Relaxed structures: Ag2GaAl6

Films of Ag2GaAl6 with (100) faces were cut to different thicknesses. Each has the bulk's composition, and bare surfaces. Indices refer to the conventional cell of the ordered crystal (C2/m). The in-plane lattice was held at the bulk's, and all atoms relaxed.

Ag2GaAl6 (C2/m), relaxed in r2SCAN+SOC:
{"group": "C2/m", "cell": {"a": 9.323, "b": 8.622, "c": 4.077, "beta": 114.72}, "sites": [["Ag", "4g", 0, 0.3334, 0], ["Al", "4i", 0.1659, 0.5, 0.6654], ["Al", "8j", 0.1686, 0.1668, 0.67], ["Ga", "2a", 0, 0, 0]]}

The (100) surface of Ag2GaAl6 (C2/m), 4.2 Å film, relaxed in r2SCAN:
9
Lattice="4.0805 0 0 0 8.6202 0 0 0 15.8529" pbc="T T F"
Al 3.988 0 6.526
Al 3.988 2.911 6.514
Al 3.988 5.709 6.514
Ag 1.948 1.438 7.926
Ga 1.948 4.31 7.926
Ag 1.948 7.182 7.926
Al 3.988 0 9.327
Al 3.988 2.911 9.339
Al 3.988 5.709 9.339

The (100) surface of Ag2GaAl6 (C2/m), 4.2 Å film, relaxed in PBEsol:
9
Lattice="4.0785 0 0 0 8.6193 0 0 0 15.8529" pbc="T T F"
Al 3.986 0 6.531
Al 3.986 2.889 6.526
Al 3.986 5.731 6.526
Ag 1.947 1.432 7.926
Ga 1.947 4.31 7.926
Ag 1.947 7.187 7.926
Al 3.986 0 9.322
Al 3.986 2.889 9.327
Al 3.986 5.731 9.327

The (100) surface of Ag2GaAl6 (C2/m), 8.5 Å film, relaxed in r2SCAN:
18
Lattice="4.0805 0 0 0 8.6202 0 0 0 20.0788" pbc="T T F"
Al 3.942 0 6.622
Al 3.942 2.917 6.628
Al 3.942 5.704 6.628
Ag 1.902 1.426 7.767
Ag 1.902 7.194 7.767
Ga 1.902 4.31 7.942
Al 3.942 0 9.374
Al 3.942 2.846 9.398
Al 3.942 5.774 9.398
Al 1.902 1.464 10.681
Al 1.902 4.31 10.705
Al 1.902 7.157 10.681
Ga 3.942 0 12.137
Ag 3.942 2.884 12.312
Ag 3.942 5.736 12.312
Al 1.902 1.394 13.451
Al 1.902 4.31 13.457
Al 1.902 7.227 13.451

The (100) surface of Ag2GaAl6 (C2/m), 8.5 Å film, relaxed in PBEsol:
18
Lattice="4.0785 0 0 0 8.6193 0 0 0 20.0788" pbc="T T F"
Al 3.941 0 6.61
Al 3.941 2.9 6.627
Al 3.941 5.72 6.627
Ag 1.901 1.422 7.791
Ag 1.901 7.198 7.791
Ga 1.901 4.31 7.943
Al 3.941 0 9.36
Al 3.94 2.844 9.396
Al 3.94 5.775 9.396
Al 1.901 1.466 10.682
Al 1.901 4.31 10.719
Al 1.901 7.154 10.682
Ga 3.94 0 12.136
Ag 3.94 2.888 12.288
Ag 3.94 5.731 12.288
Al 1.901 1.41 13.452
Al 1.901 4.31 13.468
Al 1.901 7.209 13.452

The (100) surface of Ag2GaAl6 (C2/m), 12.7 Å film, relaxed in r2SCAN:
27
Lattice="4.0805 0 0 0 8.6202 0 0 0 24.3046" pbc="T T F"
Al 3.913 0 6.577
Al 3.913 2.911 6.658
Al 3.913 5.709 6.658
Ag 1.871 1.42 7.728
Ag 1.871 7.2 7.728
Ga 1.871 4.31 7.977
Al 3.907 0 9.325
Al 3.905 2.792 9.398
Al 3.905 5.828 9.398
Al 1.862 1.41 10.739
Al 1.86 4.31 10.743
Al 1.862 7.21 10.739
Ga 3.896 0 12.152
Ag 3.896 2.898 12.152
Ag 3.896 5.722 12.152
Al 1.85 1.41 13.566
Al 1.852 4.31 13.562
Al 1.85 7.21 13.566
Al 3.888 2.792 14.906
Al 3.888 5.828 14.906
Al 3.886 0 14.98
Ga 1.841 4.31 16.328
Ag 1.841 1.42 16.577
Ag 1.841 7.2 16.577
Al 3.88 2.911 17.646
Al 3.88 5.709 17.646
Al 3.88 0 17.728

The (100) surface of Ag2GaAl6 (C2/m), 12.7 Å film, relaxed in PBEsol:
27
Lattice="4.0785 0 0 0 8.6193 0 0 0 24.3046" pbc="T T F"
Al 3.913 0 6.564
Al 3.913 2.894 6.646
Al 3.913 5.725 6.646
Ag 1.872 1.419 7.753
Ag 1.872 7.201 7.753
Ga 1.873 4.31 7.964
Al 3.906 0 9.305
Al 3.905 2.801 9.392
Al 3.905 5.819 9.392
Al 1.862 1.413 10.732
Al 1.862 7.206 10.732
Al 1.86 4.31 10.754
Ga 3.894 0 12.152
Ag 3.894 2.892 12.152
Ag 3.894 5.728 12.152
Al 1.848 1.413 13.572
Al 1.851 4.31 13.55
Al 1.848 7.206 13.572
Al 3.884 2.801 14.913
Al 3.884 5.819 14.913
Al 3.883 0 15
Ga 1.838 4.31 16.34
Ag 1.838 1.419 16.551
Ag 1.838 7.201 16.551
Al 3.876 0 17.741
Al 3.876 2.894 17.659
Al 3.876 5.725 17.659

The (100) surface of Ag2GaAl6 (C2/m), 16.9 Å film, relaxed in r2SCAN:
36
Lattice="4.0805 0 0 0 8.6202 0 0 0 28.5305" pbc="T T F"
Al 3.875 0 6.581
Al 3.874 2.906 6.58
Al 3.874 5.714 6.58
Ag 1.833 1.432 7.716
Ag 1.833 7.188 7.716
Ga 1.832 4.31 7.935
Al 3.868 0 9.342
Al 3.868 2.805 9.344
Al 3.868 5.815 9.344
Al 1.825 1.407 10.708
Al 1.824 4.31 10.689
Al 1.825 7.213 10.708
Ag 3.86 2.88 12.109
Ag 3.86 5.74 12.109
Ga 3.858 0 12.184
Al 1.815 4.31 13.502
Al 1.811 1.447 13.589
Al 1.811 7.173 13.589
Al 3.849 2.863 14.941
Al 3.849 5.757 14.941
Al 3.845 0 15.028
Ga 1.803 4.31 16.347
Ag 1.8 1.43 16.422
Ag 1.8 7.19 16.422
Al 3.836 0 17.841
Al 3.835 2.903 17.822
Al 3.835 5.717 17.822
Al 1.793 1.505 19.187
Al 1.792 4.31 19.188
Al 1.793 7.115 19.187
Ga 3.828 0 20.595
Ag 3.827 2.878 20.814
Ag 3.827 5.742 20.814
Al 1.786 4.31 21.949
Al 1.787 1.404 21.951
Al 1.787 7.216 21.951

The (100) surface of Ag2GaAl6 (C2/m), 16.9 Å film, relaxed in PBEsol:
36
Lattice="4.0785 0 0 0 8.6193 0 0 0 28.5305" pbc="T T F"
Al 3.881 0 6.586
Al 3.879 2.885 6.59
Al 3.879 5.734 6.59
Ag 1.84 1.428 7.761
Ag 1.84 7.192 7.761
Ga 1.839 4.31 7.927
Al 3.873 0 9.334
Al 3.872 2.813 9.349
Al 3.872 5.806 9.349
Al 1.829 1.417 10.723
Al 1.828 4.31 10.705
Al 1.829 7.203 10.723
Ag 3.861 2.88 12.112
Ag 3.861 5.739 12.112
Ga 3.859 0 12.181
Al 1.816 4.31 13.488
Al 1.811 1.453 13.587
Al 1.811 7.167 13.587
Al 3.846 2.857 14.943
Al 3.846 5.762 14.943
Al 3.841 0 15.043
Ga 1.798 4.31 16.35
Ag 1.796 1.429 16.418
Ag 1.796 7.19 16.418
Al 3.829 0 17.825
Al 3.828 2.893 17.808
Al 3.828 5.726 17.808
Al 1.786 1.496 19.181
Al 1.785 4.31 19.196
Al 1.786 7.123 19.181
Ga 3.819 0 20.604
Ag 3.818 2.882 20.769
Ag 3.818 5.737 20.769
Al 1.779 1.424 21.941
Al 1.777 4.31 21.944
Al 1.779 7.195 21.941

The (100) surface of Ag2GaAl6 (C2/m), 16.9 Å film, relaxed in r2SCAN+SOC:
36
Lattice="4.0768 0 0 0 8.6229 0 0 0 28.5305" pbc="T T F"
Al 3.867 0 6.583
Al 3.866 2.908 6.58
Al 3.866 5.715 6.58
Ag 1.828 1.432 7.718
Ag 1.828 7.191 7.718
Ga 1.827 4.311 7.941
Al 3.862 0 9.343
Al 3.861 2.803 9.345
Al 3.861 5.82 9.345
Al 1.821 1.407 10.711
Al 1.82 4.311 10.692
Al 1.821 7.216 10.711
Ag 3.855 2.881 12.109
Ag 3.855 5.742 12.109
Ga 3.853 0 12.187
Al 1.813 4.311 13.503
Al 1.81 1.448 13.589
Al 1.81 7.175 13.589
Al 3.846 2.864 14.941
Al 3.846 5.759 14.941
Al 3.843 0 15.028
Ga 1.802 4.311 16.344
Ag 1.8 1.43 16.422
Ag 1.8 7.193 16.422
Al 3.835 0 17.839
Al 3.834 2.905 17.82
Al 3.834 5.718 17.82
Al 1.794 1.508 19.185
Al 1.793 4.311 19.188
Al 1.794 7.115 19.185
Ga 3.829 0 20.589
Ag 3.828 2.879 20.812
Ag 3.828 5.744 20.812
Al 1.788 4.311 21.947
Al 1.789 1.403 21.951
Al 1.789 7.22 21.951
